Relaxed structures: SnGeSi2O8

Biaxial strain was applied to SnGeSi2O8 in the (001) plane. Positive strain is tensile. Indices refer to the conventional cell of the ordered crystal (P2/m). The atoms and the rest of the lattice relaxed, so that the only stress is the imposed one.

SnGeSi2O8 (P2/m), -2.4% biaxial strain in the (001) plane, relaxed in PBE (GPAW):
{"group": "P2/m", "cell": {"a": 4.334, "b": 2.823, "c": 9.156, "beta": 90.59}, "sites": [["Ge", "1a", 0, 0, 0], ["O", "2m", 0.3049, 0, 0.3234], ["O", "2m", 0.3061, 0, 0.8456], ["O", "2n", 0.2098, 0.5, 0.0936], ["O", "2n", 0.236, 0.5, 0.6074], ["Si", "2n", 0.4976, 0.5, 0.2392], ["Sn", "1c", 0, 0, 0.5]]}

SnGeSi2O8 (P2/m), -1.2% biaxial strain in the (001) plane, relaxed in PBE (GPAW):
{"group": "P2/m", "cell": {"a": 4.387, "b": 2.857, "c": 9.043, "beta": 90.75}, "sites": [["Ge", "1a", 0, 0, 0], ["O", "2m", 0.3107, 0, 0.8481], ["O", "2m", 0.3123, 0, 0.3261], ["O", "2n", 0.2048, 0.5, 0.096], ["O", "2n", 0.2293, 0.5, 0.6096], ["Si", "2n", 0.4983, 0.5, 0.2392], ["Sn", "1c", 0, 0, 0.5]]}

SnGeSi2O8 (P2/m), +1.2% biaxial strain in the (001) plane, relaxed in PBE (GPAW):
{"group": "P2/m", "cell": {"a": 4.493, "b": 2.927, "c": 8.82, "beta": 91.06}, "sites": [["Ge", "1a", 0, 0, 0], ["O", "2m", 0.3178, 0, 0.8526], ["O", "2m", 0.3251, 0, 0.3313], ["O", "2n", 0.1971, 0.5, 0.1004], ["O", "2n", 0.2181, 0.5, 0.6135], ["Si", "2n", 0.4995, 0.5, 0.2394], ["Sn", "1c", 0, 0, 0.5]]}

SnGeSi2O8 (P2/m), +2.4% biaxial strain in the (001) plane, relaxed in PBE (GPAW):
{"group": "P2/m", "cell": {"a": 4.547, "b": 2.962, "c": 8.716, "beta": 91.2}, "sites": [["Ge", "1a", 0, 0, 0], ["O", "2m", 0.3195, 0, 0.854], ["O", "2m", 0.3295, 0, 0.3332], ["O", "2n", 0.1951, 0.5, 0.1019], ["O", "2n", 0.2149, 0.5, 0.6144], ["Si", "2n", 0.5, 0.5, 0.7604], ["Sn", "1c", 0, 0, 0.5]]}

SnGeSi2O8 (P2/m), +2.4% biaxial strain in the (001) plane, other dimensions held, relaxed in PBE (GPAW):
{"group": "P2/m", "cell": {"a": 4.547, "b": 2.962, "c": 8.929, "beta": 90.93}, "sites": [["Ge", "1a", 0, 0, 0], ["O", "2m", 0.3173, 0, 0.8517], ["O", "2m", 0.3263, 0, 0.3306], ["O", "2n", 0.1974, 0.5, 0.0997], ["O", "2n", 0.2171, 0.5, 0.6126], ["Si", "2n", 0.5, 0.5, 0.2395], ["Sn", "1c", 0, 0, 0.5]]}
